Relaxed structures: IrRhZnGa

Films of IrRhZnGa with (110) faces were cut to different thicknesses. Each has the bulk's composition, and bare surfaces. The in-plane lattice was held at the bulk's, and all atoms relaxed.

The (110) surface of IrRhZnGa (F-43m), 4.2 Å film, relaxed in r2SCAN:
8
Lattice="5.9968 0 0 0 4.2404 0 0 0 15.1134" pbc="T T F"
Zn 4.549 0 6.306
Ga 1.445 0 6.424
Rh 2.967 2.12 6.561
Ir 0.034 2.12 6.681
Ir 3.032 0 8.432
Rh 5.966 0 8.553
Ga 4.443 2.12 8.69
Zn 1.551 2.12 8.808

The (110) surface of IrRhZnGa (F-43m), 4.2 Å film, relaxed in PBEsol:
8
Lattice="5.9777 0 0 0 4.2269 0 0 0 15.1134" pbc="T T F"
Zn 4.532 0 6.292
Ga 1.443 0 6.402
Rh 2.959 2.113 6.58
Ir 0.033 2.113 6.693
Ir 3.022 0 8.42
Rh 5.948 0 8.534
Ga 4.432 2.113 8.712
Zn 1.543 2.113 8.822

The (110) surface of IrRhZnGa (F-43m), 4.2 Å film, relaxed in r2SCAN+SOC:
8
Lattice="5.9979 0 0 0 4.2411 0 0 0 15.1134" pbc="T T F"
Zn 4.55 0 6.3
Ga 1.444 0 6.418
Rh 2.97 2.121 6.566
Ir 0.033 2.121 6.681
Ir 3.032 0 8.432
Rh 5.969 0 8.547
Ga 4.443 2.121 8.695
Zn 1.551 2.121 8.814

The (110) surface of IrRhZnGa (F-43m), 6.3 Å film, relaxed in r2SCAN:
12
Lattice="5.9968 0 0 0 4.2404 0 0 0 17.2269" pbc="T T F"
Zn 4.504 0 6.351
Ga 1.49 0 6.459
Ir 0.001 2.12 6.612
Rh 3.001 2.12 6.578
Ir 3.01 0 8.613
Rh 5.981 0 8.613
Zn 1.516 2.12 8.613
Ga 4.485 2.12 8.613
Ir 0.001 2.12 10.615
Rh 3.001 2.12 10.649
Ga 1.49 0 10.768
Zn 4.504 0 10.876

The (110) surface of IrRhZnGa (F-43m), 6.3 Å film, relaxed in PBEsol:
12
Lattice="5.9777 0 0 0 4.2269 0 0 0 17.2269" pbc="T T F"
Zn 4.489 0 6.351
Ga 1.487 0 6.456
Ir 0 2.113 6.618
Rh 2.993 2.113 6.587
Ir 2.999 0 8.613
Rh 5.963 0 8.613
Zn 1.509 2.113 8.613
Ga 4.471 2.113 8.613
Ir 0 2.113 10.609
Rh 2.993 2.113 10.639
Ga 1.487 0 10.77
Zn 4.489 0 10.876

The (110) surface of IrRhZnGa (F-43m), 6.3 Å film, relaxed in r2SCAN+SOC:
12
Lattice="5.9979 0 0 0 4.2411 0 0 0 17.2269" pbc="T T F"
Zn 4.504 0 6.348
Ga 1.489 0 6.459
Ir 0 2.121 6.605
Rh 3.003 2.121 6.58
Ir 3.011 0 8.613
Rh 5.984 0 8.613
Zn 1.513 2.121 8.613
Ga 4.489 2.121 8.613
Ir 0 2.121 10.622
Rh 3.003 2.121 10.647
Ga 1.489 0 10.768
Zn 4.504 0 10.879

The (110) surface of IrRhZnGa (F-43m), 8.5 Å film, relaxed in r2SCAN:
16
Lattice="5.9968 0 0 0 4.2404 0 0 0 19.3403" pbc="T T F"
Zn 4.51 0 6.339
Ga 1.478 0 6.432
Ir 0 2.12 6.61
Rh 3.002 2.12 6.581
Ir 3.004 0 8.601
Rh 5.994 0 8.627
Zn 1.503 2.12 8.633
Ga 4.497 2.12 8.636
Ga 1.499 0 10.705
Zn 4.502 0 10.707
Ir 0.005 2.12 10.739
Rh 2.995 2.12 10.713
Ir 2.998 0 12.73
Rh 0.003 0 12.76
Ga 4.476 2.12 12.908
Zn 1.512 2.12 13.002

The (110) surface of IrRhZnGa (F-43m), 8.5 Å film, relaxed in PBEsol:
16
Lattice="5.9777 0 0 0 4.2269 0 0 0 19.3403" pbc="T T F"
Zn 4.496 0 6.336
Ga 1.474 0 6.427
Rh 2.994 2.113 6.6
Ir 5.975 2.113 6.623
Ir 2.994 0 8.597
Rh 5.974 0 8.624
Zn 1.497 2.113 8.643
Ga 4.484 2.113 8.649
Ga 1.495 0 10.691
Zn 4.486 0 10.697
Ir 0.005 2.113 10.744
Rh 2.985 2.113 10.717
Rh 0.005 0 12.741
Ir 2.987 0 12.717
Ga 4.463 2.113 12.913
Zn 1.507 2.113 13.004

The (110) surface of IrRhZnGa (F-43m), 8.5 Å film, relaxed in r2SCAN+SOC:
16
Lattice="5.9979 0 0 0 4.2411 0 0 0 19.3403" pbc="T T F"
Zn 4.512 0 6.338
Ga 1.477 0 6.431
Rh 3.003 2.121 6.58
Ir 5.997 2.121 6.604
Ir 3.004 0 8.597
Rh 5.995 0 8.628
Zn 1.502 2.121 8.633
Ga 4.5 2.121 8.636
Ga 1.501 0 10.704
Zn 4.501 0 10.707
Ir 0.005 2.121 10.743
Rh 2.996 2.121 10.712
Ir 2.998 0 12.736
Rh 0.004 0 12.76
Ga 4.476 2.121 12.909
Zn 1.513 2.121 13.003
